Computed properties of Ge2VSbS5 (P3m1)

This crystal was modelled from Ge2VSbTe5 (P3m1; itself made from Ge2Sb2Te5 by substitution) by replacing Te by S.

rVV10: plane-wave DFT, gave the structure
HSEsol: hybrid DFT, at the rVV10 geometry

Computing times, on virtual CPUs of a shared Intel Xeon (Granite Rapids) server
Method | k-points | One run
rVV10 | 10×10×2 | 1.9 min on 2 CPUs
r2SCAN | 10×10×2 | 4.5 min on 1 CPU
HSEsol | 6×6×1 | 6.6 min on 2 CPUs
One run is the wall time to compute the 9-atom cell from scratch, at fixed geometry with those k-points, plus any analysis of its bands, orbitals and charges, which differs between methods.

A machine-learned potential finds that this structure, once disturbed, distorts and gains at least 36 meV per atom. The HSEsol k-mesh misses a band edge, which was reached by a step of 0.12 eV along the rVV10 bands. The formation energy's elemental references include the S8 molecule. Bulk Ge2VSbS5 was computed with parallel spins. At its relaxed geometry under rVV10, the lower of two antiparallel starts ends within 15 meV per magnetic atom, so the true order is left open. The geometry comes from the rVV10 functional, which tends to make lattice constants too large, by up to about 3%. A review of the runs doubts the band gap from HSEsol, as the k-points may have missed a band edge, or a crossing of bands.

The crystal is trigonal (P3m1). Its primitive cell in POSCAR format:
Ge2VSbS5
1.0
3.8116 0 0
-1.9058 3.301 0
0 0 15.1947
V Ge Sb S
1 2 1 5
Direct
0 0 0.6757
0.3333 0.6667 0.8869
0.6667 0.3333 0.1002
0 0 0.3318
0 0 0.9883
0.6667 0.3333 0.7755
0.3333 0.6667 0.2008
0.3333 0.6667 0.6113
0.6667 0.3333 0.4295

V has 6 S at 2.41 to 2.67 Å; Ge has 6 S at 2.68 to 2.78 Å; Sb has 6 S at 2.65 to 2.97 Å.

Property | Method and value
Band gap (eV) | rVV10 gives 0.00, HSEsol gives 0.90
Formation energy (eV/atom) | rVV10 gives −0.491
Spin moment per atom (μB) | rVV10 gives 0.22, HSEsol gives 0.22
Volume per atom (Å³) | rVV10 gives 21.24

It has no band gap in rVV10.